Tetragonal Sc4ZnAuAg6 from first principles

Sc4ZnAuAg6 was modelled from Sc2AuAg3 (P4mm) by replacing 50% of the Au by Cu in an ordered pattern, then replacing Cu by Zn.

Structure relaxed by r2SCAN in a DFT program. Relaxed separately: the hybrid HSE06, PBEsol and the machine-learned potential PET-OMat-S.

Computing times, on virtual CPUs of a shared Intel Xeon server
Method | k-points | One run
r2SCAN | 6×6×6 | 2.6 min on 2 CPUs
PBEsol | 6×6×6 | 4 min on 1 CPU
r2SCAN+rVV10+SOC | 6×6×6 | 2.4 min on 8 CPUs
HSE06 | 6×6×6 | 2.3 min on 12 CPUs
PET-OMat-S | n/a | under 1 s on 1 CPU
One run is the wall time to compute the 12-atom cell from scratch, at fixed geometry with those k-points, plus any analysis of its bands, orbitals and charges, which differs between methods.

r2SCAN: This metal's shear constants change too much with the k-mesh or smearing to give. HSE06 tends to make a metal's bands too wide and its moments too large, so a GGA is often nearer to measurement. The density of states is a broadened average over interpolated bands, and can be 20% or more from the value at the Fermi level itself.

Property | Method and value
Formation energy (eV/atom) | r2SCAN gives −0.386, HSE06 gives −0.393, PBEsol gives −0.409, PET-OMat-S gives −0.379
Volume per atom (Å³) | r2SCAN gives 18.30, HSE06 gives 18.54, PBEsol gives 17.79, PET-OMat-S gives 18.77
Bulk modulus (GPa) | r2SCAN gives 102, PBEsol gives 107, PET-OMat-S gives 88
Density of states within 0.4 eV of E_F (states/eV per atom) | r2SCAN gives 0.32, HSE06 gives 0.24, PBEsol gives 0.34
Highest phonon at Γ (cm⁻¹) | PBEsol gives 240, PET-OMat-S gives 222

It has no band gap in r2SCAN. It has none in HSE06 either.

At 0 K, PBEsol finds no imaginary vibration at the zone centre.

Tetragonal, I4mm (No. 107), with a = 4.968 Å, c = 17.791 Å
Sc 4b (0, 1/2, 0.4984), 2a (0, 0, 0.2483), 2a (0, 0, 0.7462)
Ag 4b (0, 1/2, 0.1622), 4b (0, 1/2, 0.3309), 2a (0, 0, 0.4113), 2a (0, 0, 0.9150)
Zn 2a (0, 0, 0.0847)
Au 2a (0, 0, 0.5755)